Trigonal MgHg3S2Te2 from first principles

This crystal was built from MgCd3S2Te2 (R3m; itself made from CdTe by substitution) by replacing Cd by Hg.

PBEsol: plane-wave DFT (Quantum ESPRESSO), gave the structure
PET-OMat-S: machine-learned potential, relaxed for itself

Computing times, on virtual CPUs of a shared server
Method | k-points | Work | Runs | Total CPU time
PBEsol (Quantum ESPRESSO) | 7×7×7 | 5 cells of 8 atoms, relaxed | 47 | 9.1 h
PET-OMat-S | n/a | 5 cells of 8 atoms, relaxed, some with phonons and elastic constants | 203 | 1.6 min
This crystal was computed as one of a series. A total includes any relaxation, mostly from another method's geometry, and further runs for band edges, spin states, other properties or references, whose cells and meshes can differ.

The formation energy's elemental references include the S8 molecule.

{"space_group": "R3m (No. 160, hexagonal axes)", "abc_angstrom": [4.368, 4.368, 42.633], "angles": [90, 90, 120], "sites": [["Mg", "3a", 0, 0, 0.4913], ["S", "3a", 0, 0, 0.4343], ["S", "3a", 0, 0, 0.6916], ["Hg", "3a", 0, 0, 0.0084], ["Hg", "3a", 0, 0, 0.248], ["Hg", "3a", 0, 0, 0.7515], ["Te", "3a", 0, 0, 0.9421], ["Te", "3a", 0, 0, 0.1829]]}

Mg has 1 S at 2.43 and 3 Te at 2.74 Å.

Method | Formation energy (eV/atom) | Volume per atom (Å³) | Bulk modulus (GPa) | Highest TO phonon at Γ (cm⁻¹)
PBEsol | −0.321 | 29.35 | n/a | n/a
PET-OMat-S | −0.323 | 31.03 | 39 | 347

It has no band gap in PBEsol. Local-orbital LDA in the program SIESTA disagrees on the formation energy, giving −0.454 eV/atom. mBJ in the program VASP has no result, as it failed a test of convergence.

At 0 K, local-orbital LDA in the program SIESTA finds no imaginary vibration at the zone centre.